Crystal record: IrCo5Ni (I4mm)

The starting structure is that of Co (Fm-3m), with 1/7 of the Co replaced by Ir and 1/7 of the Co replaced by Ni in one ordered arrangement.

How was it computed?
Structure relaxed by PBEsol in our DFT code. Also run on that structure: the hybrid HSE06 (our DFT code). Relaxed separately: the machine-learned potential MACE-MPA-0.

Computing times, on virtual CPUs of a shared AMD EPYC server
Method | k-points | One run
PBEsol (our DFT code) | 13×13×13 | 2.5 min on 4 CPUs
r2SCAN-L (VASP) | 13×13×13 | not given
r2SCAN (our DFT code) | 13×13×13 | 60 s on 6 CPUs
HSE06 (our DFT code) | 12×12×12 | 4.5 min on 16 CPUs
MACE-MPA-0 | n/a | under 1 s on 1 CPU
PBEsol+DMFT (w2dynamics) | 14×14×14 | not given
One run is the wall time to compute the 7-atom cell from scratch, at fixed geometry with those k-points, plus any analysis of its bands, orbitals and charges, which differs between methods. DMFT's k-points and times are for primitive cells, which can have fewer atoms, and one run covers its bands and all the iterations of its loop.

HSE06 tends to make a metal's bands too wide and its moments too large, so a GGA is often nearer to measurement. The density of states is a broadened average over interpolated bands, and can be 20% or more from the value at the Fermi level itself. Bulk IrCo5Ni was computed with parallel spins. At its relaxed geometry under PBEsol, one antiparallel start ends within 15 meV per magnetic atom, so the true order is left open.

Where are the atoms?
The crystal is tetragonal (I4mm). Its primitive cell in POSCAR format:
IrCo5Ni
1.0
0 -2.5312 0
-2.5312 0 0
1.2656 -1.2656 -12.0594
Co Ni Ir
5 1 1
Direct
0.9963 0.0037 0.0075
0.5658 0.4342 0.8683
0.2905 0.7095 0.419
0.8583 0.1417 0.2835
0.4279 0.5721 0.1443
0.7197 0.2803 0.5606
0.1416 0.8584 0.7168

What does the calculation predict?
Property | PBEsol | HSE06 | MACE-MPA-0
Formation energy (eV/atom) | 0.059 | n/a | 0.061
Spin moment per atom (μB) | 1.21 | 1.62 | n/a
Volume per atom (Å³) | 11.04 | n/a | 11.59
Bulk modulus (GPa) | n/a | n/a | 216
Density of states at E_F (states/eV per atom) | 1.26 | 0.44 | n/a
Highest phonon at Γ (cm⁻¹) | 264 | n/a | 222

It has no band gap in PBEsol, and the states at the Fermi level are mainly Co d. It has none in HSE06 either. Dynamical mean-field theory (PBEsol+DMFT in w2dynamics; U = 7.3 eV and J = 0.88 eV on Co d; U = 8.5 eV and J = 0.93 eV on Ni d) describes the paramagnet at 600 K. Such results depend on U and J. The paramagnet is a Fermi liquid. It has a mass enhancement of 2.2 and unscreened d moments of up to 0.9 μB.

What is known of its stability?
At 0 K, PBEsol finds no imaginary vibration at the zone centre. In PBEsol it is unstable against its elements.